Relaxed structures: ScCoSn

Films of ScCoSn with (110) faces were cut to different thicknesses. Each has the bulk's composition, and bare surfaces. Indices refer to the conventional cell of the ordered crystal (Fmmm). On the tetragonal axes of the simpler crystal in which Sc and Sn aren't told apart, (110) is of the type {112}. The in-plane lattice was held at the bulk's, and all atoms relaxed.

The (110) surface of ScCoSn (Fmmm), 4.6 Å film, relaxed in PBEsol (GPAW):
12
Lattice="9.0167 0 0 0 5.034 0 0 0 16.932" pbc="T T F"
Sc 0 3.462 6.583
Sn 2.491 1.45 7.073
Sn 6.525 1.45 7.073
Co 2.027 3.957 7.48
Co 6.989 3.957 7.48
Sc 4.508 3.981 7.913
Sc 0 0.345 9.019
Co 2.481 0.37 9.452
Co 6.536 0.37 9.452
Sn 2.017 2.876 9.859
Sn 7 2.876 9.859
Sc 4.508 0.864 10.349

The (110) surface of ScCoSn (Fmmm), 6.8 Å film, relaxed in PBEsol (GPAW):
18
Lattice="9.0167 0 0 0 5.034 0 0 0 19.2104" pbc="T T F"
Sc 0 3.311 6.345
Sn 2.772 1.495 7.073
Sn 6.244 1.495 7.073
Co 2.014 4.008 7.399
Co 7.002 4.008 7.399
Sc 0 0.577 8.153
Sc 4.508 4.232 8.288
Co 2.22 0.367 9.605
Co 6.797 0.367 9.605
Sn 1.616 2.884 9.605
Sn 7.4 2.884 9.605
Sc 4.508 1.536 10.922
Sc 0 0.158 11.058
Co 2.014 1.761 11.811
Co 7.002 1.761 11.811
Sn 2.772 4.274 12.137
Sn 6.244 4.274 12.137
Sc 0 2.458 12.865

The (110) surface of ScCoSn (Fmmm), 9.1 Å film, relaxed in PBEsol (GPAW):
24
Lattice="9.0167 0 0 0 5.034 0 0 0 21.4888" pbc="T T F"
Sc 0 3.21 6.463
Sn 2.73 1.471 7.122
Sn 6.287 1.471 7.122
Co 2.012 3.985 7.49
Co 7.005 3.985 7.49
Sc 4.508 4.162 7.788
Sc 0 0.478 8.354
Co 2.229 0.344 9.593
Co 6.788 0.344 9.593
Sn 1.517 2.854 9.673
Sn 7.5 2.854 9.673
Sc 4.508 1.559 10.063
Sc 0 0.617 11.426
Sn 2.991 4.356 11.816
Sn 6.025 4.356 11.816
Co 2.279 1.833 11.896
Co 6.737 1.833 11.896
Sc 4.508 1.698 13.135
Sc 0 3.049 13.7
Co 2.496 3.225 13.998
Co 6.52 3.225 13.998
Sn 1.779 0.705 14.367
Sn 7.238 0.705 14.367
Sc 4.508 4.001 15.026
